Crystal record: BaCa2Cu2Si2 (R-3m)

BaCa2Cu2Si2 was derived from BaCa2Zn2Ga2 (R-3m) by replacing Zn by Cu, then replacing Ga by Si.

r2SCAN: meta-GGA DFT (VASP), gave the structure
PBEsol: plane-wave DFT (VASP), relaxed for itself
MACE-MPA-0: machine-learned potential, relaxed for itself
optPBE-vdW: plane-wave DFT (VASP), relaxed for itself

Computing times, on virtual CPUs of a shared Intel Xeon server
Method | k-points | One run
r2SCAN (VASP) | 11×11×11 | 4.4 min on 16 CPUs
PBEsol (VASP) | 11×11×11 | 2.8 min on 4 CPUs
optPBE-vdW (VASP) | 11×11×11 | 2.6 min on 6 CPUs
MACE-MPA-0 | n/a | under 1 s on 1 CPU
One run is the wall time to compute the 7-atom cell from scratch, at fixed geometry with those k-points, plus any analysis of its bands, orbitals and charges, which differs between methods.

optPBE-vdW is a nonlocal van der Waals functional whose exchange was fitted to molecular dimers. The density of states is a broadened average over interpolated bands, and can be 20% or more from the value at the Fermi level itself.

data_BaCa2Cu2Si2
_symmetry_space_group_name_H-M 'R-3m'
_symmetry_Int_Tables_number 166
_cell_length_a 4.177
_cell_length_b 4.177
_cell_length_c 37.163
_cell_angle_alpha 90
_cell_angle_beta 90
_cell_angle_gamma 120
loop_
_atom_site_label
_atom_site_fract_x
_atom_site_fract_y
_atom_site_fract_z
Ca1 0 0 0.116
Cu1 0 0 0.4004
Si1 0 0 0.2665
Ba1 0 0 0

Formation energy (eV/atom): r2SCAN gives −0.369, PBEsol gives −0.343, MACE-MPA-0 gives −0.333, optPBE-vdW gives −0.352
Volume per atom (Å³): r2SCAN gives 26.74, PBEsol gives 25.67, MACE-MPA-0 gives 26.84, optPBE-vdW gives 26.81
Bulk modulus (GPa): MACE-MPA-0 gives 26
Density of states at E_F (states/eV per atom): r2SCAN gives 0.54, PBEsol gives 0.62, optPBE-vdW gives 0.63

It has no band gap in r2SCAN.

At 0 K, MACE-MPA-0 finds no imaginary vibration in a supercell of 28 atoms.